Relaxed structures from a DFT study of F on C's site in C (Fd-3m)

They can include metastable forms and reference structures, such as a clean host or a free molecule. Learned potentials proposed many of the starting structures, and made any amorphous part.

A periodic cell (C127F, net moment 1 μB), relaxed in DD-RSH-CAM:
128
Lattice="7.1195 -7.1195 0 7.1195 0 7.1195 0 -7.1195 7.1195" pbc="T T T"
C 4.877 -3.987 1.327
C 3.137 -2.245 1.338
C 6.507 -5.617 1.474
C 1.462 -0.57 1.458
C 5.772 -6.66 2.228
C 3.999 -4.895 2.222
C 2.229 -3.126 2.228
C 7.587 -8.492 2.26
C 6.685 -7.56 3.111
C 4.881 -5.789 3.126
C 8.452 -5.793 3.11
C 3.117 -4.01 3.113
C 6.677 -3.991 3.126
C 1.341 -2.247 3.134
C 4.899 -2.226 3.113
C 3.136 -0.451 3.132
C 7.564 -10.236 4.003
C 5.785 -8.452 3.999
C 9.349 -8.46 4.013
C 4.003 -6.673 4.001
C 7.565 -6.675 4.004
C 2.224 -4.895 3.998
C 5.783 -4.894 4.006
C 4.005 -3.117 4.004
C 6.675 -9.342 4.891
C 4.896 -7.563 4.891
C 8.456 -7.566 4.895
C 3.13 -5.788 4.877
C 6.676 -5.785 4.893
C 10.233 -5.784 4.89
C 1.331 -3.989 4.875
C 4.897 -4.007 4.893
C 8.454 -4.003 4.892
C 3.117 -2.227 4.896
C 6.677 -2.238 4.878
C 4.877 -0.441 4.873
C 7.565 -11.999 5.765
C 5.783 -10.233 5.78
C 9.344 -10.23 5.781
C 4.001 -8.452 5.782
C 7.563 -8.454 5.782
C 11.119 -8.455 5.781
C 2.23 -6.66 5.769
C 5.784 -6.675 5.782
C 9.342 -6.673 5.782
C 4.009 -4.894 5.781
C 7.563 -4.894 5.782
C 5.783 -3.119 5.781
C 1.48 -5.62 6.504
C 6.509 -0.582 6.503
C 6.676 -11.122 6.672
C 4.895 -9.342 6.671
C 8.455 -9.343 6.671
C 3.115 -7.559 6.68
C 6.675 -7.564 6.671
C 10.233 -7.563 6.671
C 4.898 -5.784 6.672
C 8.455 -5.784 6.671
C 12.011 -5.783 6.671
C 3.13 -3.991 6.674
C 6.676 -4.005 6.672
C 10.233 -4.003 6.671
C 4.882 -2.238 6.674
C 8.452 -2.221 6.68
C 9.349 -12.004 7.548
C 12.893 -8.457 7.548
C 5.766 -11.997 7.563
C 4.003 -10.234 7.562
C 7.562 -10.233 7.56
C 11.123 -10.233 7.56
C 2.261 -8.49 7.583
C 5.784 -8.454 7.561
C 9.342 -8.453 7.561
C 4.007 -6.675 7.563
C 7.563 -6.674 7.561
C 11.122 -6.672 7.559
C 5.785 -4.894 7.561
C 9.343 -4.895 7.561
C 7.565 -3.115 7.562
F 7.805 -14.057 7.816
C 8.449 -11.127 8.444
C 10.234 -9.343 8.45
C 12.017 -7.557 8.444
C 3.115 -5.792 8.447
C 4.896 -4.004 8.449
C 6.685 -2.222 8.447
C 6.675 -9.343 8.451
C 4.899 -7.565 8.453
C 8.455 -7.564 8.45
C 6.676 -5.784 8.451
C 10.233 -5.784 8.45
C 8.456 -4.007 8.452
C 7.551 -12.005 9.344
C 11.121 -12.014 9.338
C 5.783 -10.23 9.342
C 9.34 -10.234 9.338
C 12.904 -10.23 9.338
C 4.015 -8.46 9.347
C 7.563 -8.453 9.339
C 11.124 -8.451 9.337
C 5.785 -6.674 9.341
C 9.343 -6.675 9.34
C 7.563 -4.895 9.341
C 9.38 -13.814 9.377
C 10.232 -11.124 10.228
C 8.454 -9.343 10.23
C 12.015 -9.341 10.228
C 6.676 -7.564 10.229
C 10.235 -7.563 10.23
C 4.894 -5.784 10.229
C 8.455 -5.785 10.229
C 6.675 -4.003 10.229
C 11.122 -13.794 11.121
C 9.34 -12.014 11.119
C 12.901 -12.013 11.119
C 7.563 -10.233 11.12
C 11.121 -10.232 11.119
C 5.783 -8.455 11.116
C 9.341 -8.451 11.121
C 7.562 -6.672 11.12
C 12.013 -11.123 12.009
C 10.232 -9.341 12.011
C 8.45 -7.558 12.012
C 6.675 -5.784 12.006
C 12.885 -13.794 12.883
C 11.121 -12.013 12.9
C 9.34 -10.231 12.902
C 7.551 -8.455 12.891

A periodic cell (C127F, charge -1, net moment 2 μB), relaxed in DD-RSH-CAM:
128
Lattice="7.1195 -7.1195 0 7.1195 0 7.1195 0 -7.1195 7.1195" pbc="T T T"
C 4.871 -3.98 1.338
C 3.133 -2.243 1.323
C 1.494 -0.602 1.445
C 6.533 -5.639 1.478
C 7.586 -8.461 2.218
C 3.99 -4.888 2.231
C 2.224 -3.117 2.221
C 5.741 -6.647 2.267
C 6.681 -7.555 3.107
C 4.871 -5.78 3.138
C 8.447 -5.79 3.106
C 3.108 -4.003 3.115
C 6.67 -3.982 3.137
C 1.328 -2.236 3.123
C 4.894 -2.218 3.115
C 3.126 -0.438 3.122
C 7.568 -10.236 4.001
C 5.789 -8.455 3.997
C 9.343 -8.454 4.004
C 4.004 -6.674 4.002
C 7.563 -6.674 4.001
C 2.224 -4.897 4.001
C 5.777 -4.889 4.017
C 4.002 -3.113 4.005
C 6.679 -9.347 4.89
C 4.9 -7.567 4.89
C 8.456 -7.564 4.893
C 3.133 -5.796 4.876
C 6.676 -5.785 4.895
C 10.238 -5.788 4.891
C 1.329 -3.995 4.882
C 4.894 -4.003 4.9
C 8.458 -4.01 4.889
C 3.114 -2.223 4.895
C 6.687 -2.244 4.874
C 4.886 -0.437 4.883
C 7.586 -12.019 5.775
C 5.789 -10.241 5.783
C 9.344 -10.233 5.783
C 4.008 -8.458 5.78
C 7.565 -8.456 5.782
C 11.122 -8.455 5.783
C 2.242 -6.672 5.765
C 5.785 -6.676 5.782
C 9.346 -6.676 5.782
C 4.007 -4.896 5.783
C 7.565 -4.896 5.782
C 5.785 -3.118 5.782
C 1.494 -5.672 6.517
C 6.567 -0.603 6.515
C 6.682 -11.131 6.682
C 4.9 -9.348 6.67
C 8.456 -9.345 6.673
C 3.12 -7.569 6.668
C 6.677 -7.566 6.671
C 10.237 -7.565 6.673
C 4.897 -5.788 6.672
C 8.457 -5.786 6.671
C 12.024 -5.791 6.683
C 3.126 -3.996 6.68
C 6.678 -4.006 6.671
C 10.239 -4.009 6.67
C 4.887 -2.235 6.681
C 8.46 -2.228 6.668
C 9.349 -12.022 7.542
C 12.912 -8.46 7.54
C 5.742 -11.971 7.591
C 4.005 -10.236 7.564
C 7.563 -10.235 7.564
C 11.125 -10.236 7.558
C 2.242 -8.472 7.565
C 5.785 -8.456 7.561
C 9.345 -8.456 7.562
C 4.004 -6.68 7.559
C 7.565 -6.676 7.561
C 11.125 -6.674 7.564
C 5.786 -4.897 7.561
C 9.345 -4.897 7.561
C 7.569 -3.115 7.558
F 7.278 -13.515 7.847
C 8.447 -11.131 8.448
C 10.238 -9.347 8.449
C 4.899 -7.566 8.45
C 12.023 -7.555 8.447
C 3.113 -5.793 8.444
C 8.457 -4.007 8.45
C 6.685 -2.221 8.443
C 6.676 -9.342 8.453
C 8.457 -7.566 8.451
C 6.677 -5.786 8.451
C 10.233 -5.785 8.453
C 4.898 -4.007 8.45
C 9.35 -13.815 9.335
C 11.124 -12.021 9.336
C 5.777 -10.221 9.349
C 9.344 -10.24 9.338
C 12.911 -10.235 9.335
C 4.006 -8.454 9.341
C 7.566 -8.455 9.341
C 11.13 -8.455 9.337
C 5.786 -6.677 9.341
C 9.344 -6.677 9.341
C 7.565 -4.897 9.34
C 7.537 -11.973 9.384
C 10.238 -11.13 10.227
C 8.457 -9.349 10.229
C 12.022 -9.347 10.226
C 6.678 -7.566 10.231
C 10.239 -7.567 10.229
C 4.898 -5.787 10.231
C 8.457 -5.787 10.23
C 6.678 -4.007 10.231
C 11.125 -13.799 11.121
C 9.344 -12.02 11.116
C 12.911 -12.022 11.124
C 7.561 -10.237 11.121
C 11.127 -10.238 11.118
C 5.785 -8.455 11.12
C 9.346 -8.458 11.118
C 7.569 -6.68 11.122
C 12.021 -11.13 12.01
C 10.239 -9.349 12.008
C 8.459 -7.57 12.01
C 6.686 -5.795 12.016
C 12.912 -13.817 12.896
C 11.131 -12.02 12.902
C 9.346 -10.239 12.899
C 7.559 -8.473 12.884

A periodic cell (C127F, charge -2, net moment 1 μB), relaxed in DD-RSH-CAM:
128
Lattice="7.1195 -7.1195 0 7.1195 0 7.1195 0 -7.1195 7.1195" pbc="T T T"
C 4.868 -3.976 1.338
C 3.132 -2.241 1.319
C 6.523 -5.645 1.473
C 1.491 -0.599 1.452
C 7.603 -8.453 2.215
C 3.989 -4.884 2.234
C 2.222 -3.114 2.222
C 5.736 -6.641 2.275
C 6.682 -7.553 3.105
C 4.868 -5.78 3.142
C 8.448 -5.791 3.103
C 3.104 -4.001 3.117
C 6.672 -3.985 3.133
C 1.323 -2.232 3.124
C 4.893 -2.215 3.116
C 3.126 -0.432 3.125
C 7.574 -10.234 4.004
C 5.792 -8.451 3.999
C 9.343 -8.451 4.004
C 4.004 -6.67 4.003
C 7.562 -6.671 4
C 2.222 -4.896 4.004
C 5.775 -4.887 4.017
C 4 -3.11 4.008
C 6.681 -9.347 4.891
C 4.898 -7.567 4.891
C 8.456 -7.563 4.893
C 3.131 -5.799 4.877
C 6.675 -5.783 4.896
C 10.24 -5.787 4.891
C 1.323 -3.995 4.886
C 4.893 -4.002 4.903
C 8.46 -4.008 4.89
C 3.112 -2.22 4.898
C 6.688 -2.242 4.876
C 4.887 -0.433 4.885
C 7.601 -12.022 5.783
C 5.792 -10.239 5.787
C 9.343 -10.233 5.786
C 4.004 -8.452 5.786
C 7.565 -8.454 5.783
C 11.123 -8.452 5.785
C 2.236 -6.656 5.773
C 5.783 -6.675 5.783
C 9.345 -6.674 5.782
C 4.004 -4.896 5.785
C 7.565 -4.894 5.783
C 5.785 -3.116 5.784
C 1.491 -5.666 6.518
C 6.551 -0.614 6.503
C 6.681 -11.133 6.685
C 4.898 -9.347 6.672
C 8.455 -9.344 6.675
C 3.112 -7.565 6.674
C 6.676 -7.565 6.672
C 10.236 -7.562 6.675
C 4.896 -5.786 6.674
C 8.457 -5.784 6.672
C 12.024 -5.786 6.686
C 3.125 -3.993 6.685
C 6.678 -4.005 6.674
C 10.239 -4.006 6.672
C 4.887 -2.233 6.684
C 8.461 -2.222 6.673
C 9.344 -12.027 7.53
C 12.911 -8.459 7.543
C 5.736 -11.962 7.597
C 4.004 -10.235 7.568
C 7.562 -10.237 7.566
C 11.127 -10.232 7.559
C 2.235 -8.464 7.583
C 5.783 -8.454 7.563
C 9.345 -8.455 7.563
C 3.998 -6.677 7.561
C 7.565 -6.675 7.562
C 11.125 -6.671 7.567
C 5.784 -4.895 7.563
C 9.344 -4.893 7.563
C 7.568 -3.109 7.56
F 7.179 -13.539 7.812
C 8.447 -11.135 8.446
C 3.105 -5.794 8.444
C 6.688 -2.214 8.447
C 6.675 -9.342 8.454
C 10.24 -9.346 8.451
C 4.896 -7.563 8.452
C 8.457 -7.565 8.454
C 12.024 -7.551 8.451
C 6.677 -5.785 8.453
C 10.233 -5.782 8.455
C 4.897 -4.003 8.454
C 8.455 -4.005 8.452
C 9.344 -13.829 9.33
C 11.12 -12.021 9.335
C 9.342 -10.241 9.336
C 12.912 -10.231 9.338
C 4.004 -8.452 9.342
C 7.565 -8.455 9.343
C 11.129 -8.452 9.338
C 5.784 -6.674 9.343
C 9.344 -6.675 9.344
C 7.565 -4.894 9.343
C 7.54 -11.981 9.376
C 5.775 -10.221 9.351
C 10.237 -11.129 10.228
C 8.46 -9.348 10.229
C 12.022 -9.344 10.229
C 6.678 -7.563 10.232
C 10.24 -7.566 10.232
C 4.896 -5.784 10.234
C 8.455 -5.786 10.233
C 6.68 -4.003 10.235
C 11.128 -13.798 11.125
C 9.342 -12.021 11.116
C 12.912 -12.019 11.126
C 7.562 -10.237 11.12
C 11.127 -10.236 11.121
C 5.786 -8.453 11.121
C 9.344 -8.454 11.122
C 7.567 -6.678 11.127
C 12.022 -11.128 12.013
C 10.239 -9.346 12.012
C 8.461 -7.565 12.014
C 6.687 -5.79 12.023
C 12.91 -13.814 12.896
C 11.129 -12.018 12.905
C 9.345 -10.235 12.903
C 7.564 -8.47 12.886

A periodic cell (C127F, charge +3), relaxed in DD-RSH-CAM:
128
Lattice="7.1195 -7.1195 0 7.1195 0 7.1195 0 -7.1195 7.1195" pbc="T T T"
C 3.129 -2.237 1.342
C 4.875 -3.985 1.361
C 1.44 -0.545 1.436
C 6.487 -5.601 1.52
C 7.561 -8.469 2.239
C 5.78 -6.677 2.225
C 3.993 -4.891 2.227
C 2.224 -3.118 2.224
C 6.681 -7.558 3.122
C 4.873 -5.759 3.135
C 8.448 -5.793 3.122
C 3.112 -3.998 3.111
C 6.651 -3.981 3.136
C 1.345 -2.236 3.125
C 4.89 -2.222 3.11
C 3.129 -0.453 3.127
C 7.555 -10.235 4.005
C 5.781 -8.455 4.003
C 9.344 -8.453 4.008
C 4.004 -6.682 4.003
C 7.563 -6.674 4.011
C 2.228 -4.891 3.993
C 5.779 -4.889 4.013
C 4.002 -3.112 4.002
C 6.675 -9.343 4.896
C 4.897 -7.563 4.894
C 8.455 -7.565 4.899
C 3.137 -5.762 4.872
C 6.675 -5.785 4.9
C 10.234 -5.785 4.896
C 1.362 -3.984 4.873
C 4.894 -4.003 4.892
C 8.453 -4.006 4.894
C 3.112 -2.223 4.888
C 6.65 -2.245 4.871
C 4.876 -0.472 4.874
C 7.554 -12.018 5.787
C 5.782 -10.236 5.784
C 9.348 -10.224 5.78
C 4.003 -8.454 5.781
C 7.561 -8.453 5.783
C 11.112 -8.457 5.779
C 2.231 -6.676 5.775
C 5.784 -6.675 5.784
C 9.342 -6.672 5.783
C 4.014 -4.889 5.779
C 7.563 -4.895 5.784
C 5.779 -3.123 5.78
C 1.516 -5.604 6.492
C 6.485 -0.631 6.488
C 4.872 -2.244 6.649
C 6.683 -11.116 6.682
C 4.896 -9.343 6.674
C 8.455 -9.337 6.672
C 3.124 -7.559 6.681
C 6.677 -7.563 6.674
C 10.227 -7.564 6.673
C 4.9 -5.784 6.673
C 8.454 -5.786 6.674
C 12.004 -5.793 6.683
C 3.138 -3.981 6.653
C 6.674 -4.01 6.674
C 10.233 -4.006 6.675
C 8.449 -2.232 6.683
C 5.786 -12.019 7.557
C 9.352 -12.005 7.562
C 4.006 -10.236 7.557
C 7.563 -10.225 7.563
C 11.124 -10.233 7.571
C 2.241 -8.469 7.566
C 5.783 -8.453 7.561
C 9.341 -8.453 7.564
C 12.898 -8.457 7.565
C 4.012 -6.674 7.563
C 7.562 -6.673 7.563
C 11.113 -6.674 7.564
C 5.783 -4.894 7.564
C 9.341 -4.894 7.562
C 7.563 -3.122 7.563
F 7.727 -13.911 7.692
C 8.444 -11.115 8.443
C 12.004 -7.555 8.444
C 3.124 -5.791 8.448
C 6.682 -2.232 8.448
C 6.674 -9.336 8.452
C 10.232 -9.343 8.452
C 4.9 -7.564 8.453
C 8.453 -7.562 8.451
C 6.676 -5.785 8.452
C 10.227 -5.783 8.453
C 4.896 -4.006 8.454
C 8.455 -4.008 8.454
C 7.561 -12.007 9.349
C 11.122 -12.012 9.344
C 5.78 -10.223 9.348
C 9.341 -10.235 9.343
C 12.901 -10.233 9.343
C 4.008 -8.454 9.344
C 7.563 -8.453 9.342
C 11.122 -8.454 9.343
C 5.782 -6.672 9.342
C 9.341 -6.674 9.342
C 7.561 -4.894 9.341
C 9.362 -13.795 9.361
C 10.233 -11.124 10.233
C 8.453 -9.342 10.231
C 12.014 -9.343 10.232
C 6.674 -7.562 10.226
C 10.232 -7.563 10.231
C 4.897 -5.784 10.233
C 8.455 -5.782 10.226
C 6.675 -4.006 10.232
C 11.125 -13.787 11.126
C 9.341 -12.013 11.122
C 12.901 -12.013 11.125
C 7.569 -10.233 11.123
C 11.12 -10.232 11.123
C 5.78 -8.458 11.112
C 9.342 -8.454 11.124
C 7.563 -6.674 11.114
C 12.014 -11.124 12.014
C 10.232 -9.343 12.015
C 8.445 -7.554 12.004
C 6.683 -5.793 12.005
C 12.907 -13.786 12.909
C 11.123 -12.014 12.904
C 9.34 -10.234 12.903
C 7.562 -8.459 12.897

A periodic cell (C127F, charge -3), relaxed in DD-RSH-CAM:
128
Lattice="7.1195 -7.1195 0 7.1195 0 7.1195 0 -7.1195 7.1195" pbc="T T T"
C 4.874 -3.973 1.341
C 3.136 -2.237 1.319
C 6.533 -5.643 1.477
C 1.501 -0.59 1.456
C 7.61 -8.444 2.211
C 3.993 -4.881 2.238
C 2.226 -3.11 2.225
C 5.738 -6.635 2.283
C 6.686 -7.547 3.108
C 4.872 -5.778 3.148
C 8.456 -5.789 3.105
C 3.109 -3.998 3.121
C 6.68 -3.988 3.131
C 1.325 -2.226 3.125
C 4.9 -2.212 3.119
C 3.131 -0.426 3.126
C 7.58 -10.232 4.006
C 5.799 -8.449 4.001
C 9.347 -8.448 4.006
C 4.009 -6.668 4.008
C 7.568 -6.668 4.003
C 2.226 -4.894 4.01
C 5.781 -4.885 4.02
C 4.005 -3.107 4.012
C 6.687 -9.345 4.894
C 4.904 -7.565 4.894
C 8.462 -7.559 4.897
C 3.134 -5.8 4.884
C 6.681 -5.781 4.899
C 10.247 -5.786 4.893
C 1.326 -3.994 4.893
C 4.9 -4 4.907
C 8.464 -4.007 4.891
C 3.117 -2.216 4.902
C 6.701 -2.249 4.871
C 4.891 -0.426 4.889
C 7.61 -12.028 5.795
C 5.799 -10.238 5.79
C 9.348 -10.232 5.79
C 7.572 -8.452 5.786
C 4.01 -8.45 5.79
C 11.129 -8.449 5.79
C 2.236 -6.652 5.785
C 5.789 -6.673 5.787
C 9.351 -6.671 5.787
C 4.009 -4.894 5.789
C 7.57 -4.891 5.786
C 5.792 -3.115 5.785
C 1.498 -5.663 6.532
C 6.542 -0.641 6.478
C 6.687 -11.131 6.691
C 4.904 -9.345 6.674
C 8.462 -9.341 6.679
C 3.117 -7.562 6.677
C 6.683 -7.563 6.676
C 10.243 -7.56 6.678
C 4.902 -5.784 6.678
C 8.463 -5.781 6.675
C 12.034 -5.785 6.691
C 3.131 -3.992 6.693
C 6.684 -4.002 6.676
C 10.245 -4.004 6.674
C 4.891 -2.23 6.694
C 8.464 -2.217 6.673
C 9.352 -12.023 7.529
C 12.92 -8.459 7.525
C 5.741 -11.959 7.603
C 4.01 -10.233 7.571
C 7.568 -10.235 7.57
C 11.131 -10.232 7.559
C 2.237 -8.455 7.586
C 5.789 -8.451 7.566
C 9.351 -8.451 7.567
C 4.004 -6.674 7.564
C 7.571 -6.672 7.567
C 11.134 -6.667 7.571
C 5.791 -4.892 7.565
C 9.35 -4.891 7.566
C 7.574 -3.104 7.561
F 7.154 -13.549 7.823
C 8.456 -11.133 8.449
C 3.112 -5.789 8.449
C 6.695 -2.206 8.443
C 6.681 -9.34 8.457
C 10.246 -9.345 8.453
C 4.902 -7.561 8.455
C 8.463 -7.563 8.458
C 12.033 -7.547 8.454
C 6.682 -5.782 8.457
C 10.239 -5.78 8.459
C 4.904 -4 8.456
C 8.461 -4.001 8.454
C 9.352 -13.829 9.334
C 11.129 -12.019 9.338
C 9.349 -10.238 9.339
C 12.921 -10.226 9.338
C 7.57 -8.453 9.348
C 4.009 -8.45 9.344
C 11.137 -8.449 9.339
C 5.791 -6.673 9.346
C 9.35 -6.672 9.348
C 7.573 -4.892 9.346
C 7.549 -11.983 9.375
C 5.781 -10.219 9.353
C 10.244 -11.127 10.231
C 8.464 -9.347 10.232
C 12.029 -9.342 10.23
C 6.684 -7.563 10.237
C 10.245 -7.565 10.235
C 4.904 -5.783 10.238
C 8.461 -5.785 10.238
C 6.686 -4.001 10.238
C 11.131 -13.799 11.125
C 9.349 -12.019 11.12
C 12.921 -12.02 11.132
C 7.565 -10.244 11.114
C 11.134 -10.235 11.124
C 5.792 -8.454 11.124
C 9.348 -8.452 11.127
C 7.574 -6.678 11.135
C 12.029 -11.128 12.017
C 10.245 -9.344 12.014
C 8.464 -7.565 12.022
C 6.695 -5.795 12.033
C 12.92 -13.833 12.899
C 11.138 -12.019 12.909
C 9.349 -10.232 12.906
C 7.556 -8.469 12.889

A periodic cell (C127F, net moment 1 μB), relaxed in HSE06:
128
Lattice="7.1195 -7.1195 0 7.1195 0 7.1195 0 -7.1195 7.1195" pbc="T T T"
C 4.876 -3.984 1.337
C 3.133 -2.242 1.328
C 6.549 -5.656 1.461
C 1.503 -0.615 1.477
C 7.577 -8.467 2.228
C 3.993 -4.888 2.227
C 2.224 -3.118 2.223
C 5.748 -6.654 2.259
C 6.68 -7.557 3.111
C 4.875 -5.78 3.133
C 8.447 -5.79 3.111
C 3.112 -4.003 3.113
C 6.67 -3.986 3.132
C 1.332 -2.24 3.127
C 4.895 -2.221 3.113
C 3.131 -0.441 3.127
C 7.564 -10.235 4.001
C 5.786 -8.453 3.999
C 9.344 -8.454 4.006
C 4.003 -6.673 4.002
C 7.562 -6.674 4.005
C 2.223 -4.893 3.997
C 5.777 -4.89 4.013
C 4.002 -3.112 4.004
C 6.678 -9.345 4.891
C 4.897 -7.565 4.891
C 8.457 -7.564 4.893
C 3.131 -5.789 4.874
C 6.675 -5.784 4.895
C 10.236 -5.786 4.891
C 1.332 -3.99 4.878
C 4.894 -4.004 4.896
C 8.456 -4.007 4.89
C 3.114 -2.223 4.894
C 6.68 -2.243 4.874
C 4.883 -0.442 4.878
C 7.576 -12.007 5.77
C 5.786 -10.236 5.782
C 9.343 -10.229 5.781
C 4.005 -8.456 5.781
C 7.563 -8.453 5.782
C 11.12 -8.454 5.781
C 2.238 -6.672 5.766
C 5.784 -6.675 5.782
C 9.344 -6.674 5.782
C 4.007 -4.894 5.78
C 7.564 -4.894 5.782
C 5.782 -3.118 5.78
C 1.5 -5.641 6.504
C 6.54 -0.611 6.505
C 6.68 -11.124 6.68
C 4.898 -9.346 6.672
C 8.456 -9.342 6.671
C 3.118 -7.565 6.672
C 6.676 -7.565 6.672
C 10.235 -7.565 6.671
C 4.897 -5.785 6.671
C 8.456 -5.785 6.671
C 12.019 -5.789 6.681
C 3.13 -3.991 6.674
C 6.676 -4.006 6.671
C 10.237 -4.008 6.671
C 4.883 -2.238 6.675
C 8.456 -2.229 6.67
C 9.353 -12.01 7.549
C 12.901 -8.463 7.55
C 5.748 -11.977 7.581
C 4.003 -10.235 7.562
C 7.563 -10.23 7.563
C 11.124 -10.234 7.561
C 2.238 -8.471 7.563
C 5.783 -8.452 7.561
C 9.344 -8.453 7.562
C 4.005 -6.677 7.558
C 7.563 -6.674 7.561
C 11.121 -6.673 7.563
C 5.784 -4.895 7.561
C 9.343 -4.895 7.561
C 7.566 -3.116 7.559
F 7.31 -13.553 7.805
C 8.447 -11.126 8.447
C 10.237 -9.345 8.45
C 12.019 -7.555 8.448
C 3.115 -5.793 8.444
C 6.683 -2.224 8.445
C 6.674 -9.341 8.451
C 4.896 -7.565 8.451
C 8.455 -7.565 8.451
C 6.676 -5.785 8.451
C 10.233 -5.784 8.452
C 4.897 -4.006 8.45
C 8.456 -4.007 8.451
C 9.354 -13.808 9.347
C 11.121 -12.016 9.338
C 5.778 -10.223 9.347
C 9.342 -10.236 9.338
C 12.906 -10.233 9.338
C 4.007 -8.455 9.343
C 7.564 -8.454 9.341
C 11.126 -8.452 9.338
C 5.784 -6.675 9.34
C 9.342 -6.675 9.339
C 7.564 -4.896 9.34
C 7.545 -11.979 9.377
C 10.236 -11.126 10.229
C 8.456 -9.346 10.229
C 12.018 -9.344 10.228
C 6.676 -7.565 10.229
C 10.237 -7.564 10.229
C 4.896 -5.785 10.229
C 8.456 -5.786 10.229
C 6.677 -4.006 10.23
C 11.124 -13.794 11.121
C 9.343 -12.016 11.118
C 12.906 -12.017 11.121
C 7.562 -10.235 11.12
C 11.125 -10.235 11.12
C 5.783 -8.455 11.118
C 9.344 -8.455 11.118
C 7.565 -6.676 11.119
C 12.018 -11.128 12.011
C 10.236 -9.346 12.009
C 8.457 -7.565 12.007
C 6.683 -5.79 12.012
C 12.9 -13.806 12.89
C 11.127 -12.017 12.902
C 9.345 -10.237 12.9
C 7.564 -8.47 12.883

A periodic cell (C127F, net moment 1 μB), relaxed in DD-RSH-CAM:
128
Lattice="7.1195 -7.1195 0 7.1195 0 7.1195 0 -7.1195 7.1195" pbc="T T T"
C 4.876 -3.984 1.335
C 3.132 -2.242 1.327
C 6.552 -5.659 1.457
C 1.501 -0.614 1.476
C 7.577 -8.467 2.228
C 3.994 -4.889 2.227
C 2.225 -3.119 2.223
C 5.749 -6.653 2.258
C 6.68 -7.556 3.111
C 4.875 -5.78 3.132
C 8.446 -5.79 3.11
C 3.112 -4.004 3.113
C 6.671 -3.985 3.132
C 1.332 -2.239 3.126
C 4.896 -2.22 3.112
C 3.13 -0.441 3.126
C 7.565 -10.234 4
C 5.787 -8.454 4
C 9.344 -8.455 4.005
C 4.004 -6.673 4.001
C 7.562 -6.674 4.004
C 2.224 -4.893 3.997
C 5.778 -4.89 4.012
C 4.003 -3.112 4.004
C 6.678 -9.345 4.891
C 4.897 -7.565 4.891
C 8.456 -7.564 4.893
C 3.132 -5.789 4.873
C 6.675 -5.784 4.895
C 10.236 -5.786 4.89
C 1.332 -3.99 4.877
C 4.895 -4.004 4.896
C 8.455 -4.007 4.89
C 3.115 -2.222 4.894
C 6.681 -2.241 4.876
C 4.884 -0.442 4.879
C 7.577 -12.007 5.769
C 5.786 -10.236 5.782
C 9.344 -10.23 5.781
C 4.005 -8.455 5.781
C 7.563 -8.453 5.782
C 11.121 -8.454 5.782
C 2.239 -6.671 5.766
C 5.784 -6.675 5.782
C 9.344 -6.674 5.782
C 4.007 -4.895 5.78
C 7.564 -4.895 5.782
C 5.783 -3.119 5.781
C 1.498 -5.642 6.504
C 6.54 -0.608 6.507
C 6.68 -11.124 6.68
C 4.897 -9.346 6.671
C 8.455 -9.342 6.671
C 3.117 -7.565 6.672
C 6.676 -7.564 6.671
C 10.234 -7.565 6.671
C 4.897 -5.785 6.671
C 8.455 -5.785 6.671
C 12.017 -5.789 6.681
C 3.13 -3.991 6.674
C 6.676 -4.006 6.672
C 10.237 -4.008 6.671
C 4.884 -2.237 6.676
C 8.456 -2.229 6.67
C 9.353 -12.01 7.548
C 5.75 -11.978 7.582
C 4.003 -10.235 7.563
C 7.563 -10.231 7.562
C 11.124 -10.234 7.56
C 2.239 -8.471 7.564
C 5.783 -8.453 7.561
C 9.344 -8.454 7.562
C 12.902 -8.463 7.551
C 4.004 -6.677 7.558
C 7.564 -6.674 7.561
C 11.121 -6.674 7.562
C 5.784 -4.895 7.561
C 9.343 -4.896 7.561
C 7.566 -3.116 7.559
F 7.305 -13.552 7.811
C 8.446 -11.126 8.446
C 10.236 -9.345 8.45
C 12.017 -7.554 8.448
C 3.114 -5.792 8.444
C 6.682 -2.225 8.446
C 6.674 -9.341 8.451
C 4.897 -7.564 8.451
C 8.455 -7.565 8.45
C 6.675 -5.785 8.451
C 10.233 -5.783 8.452
C 4.896 -4.005 8.45
C 8.456 -4.007 8.451
C 9.354 -13.808 9.345
C 11.121 -12.016 9.338
C 5.779 -10.224 9.346
C 9.342 -10.238 9.338
C 12.906 -10.234 9.339
C 4.007 -8.455 9.342
C 7.564 -8.455 9.34
C 11.126 -8.453 9.339
C 5.784 -6.675 9.341
C 9.342 -6.675 9.339
C 7.564 -4.896 9.34
C 7.543 -11.979 9.376
C 10.236 -11.126 10.229
C 8.456 -9.346 10.228
C 12.018 -9.344 10.228
C 6.676 -7.565 10.229
C 10.236 -7.564 10.229
C 4.895 -5.785 10.23
C 8.456 -5.786 10.229
C 6.677 -4.006 10.231
C 11.125 -13.795 11.122
C 9.342 -12.016 11.117
C 12.906 -12.018 11.122
C 7.562 -10.234 11.121
C 11.125 -10.235 11.12
C 5.784 -8.455 11.118
C 9.344 -8.455 11.118
C 7.565 -6.677 11.12
C 12.018 -11.127 12.011
C 10.236 -9.345 12.009
C 8.457 -7.564 12.007
C 6.683 -5.79 12.012
C 12.901 -13.805 12.891
C 11.127 -12.017 12.901
C 9.345 -10.237 12.899
C 7.564 -8.469 12.885
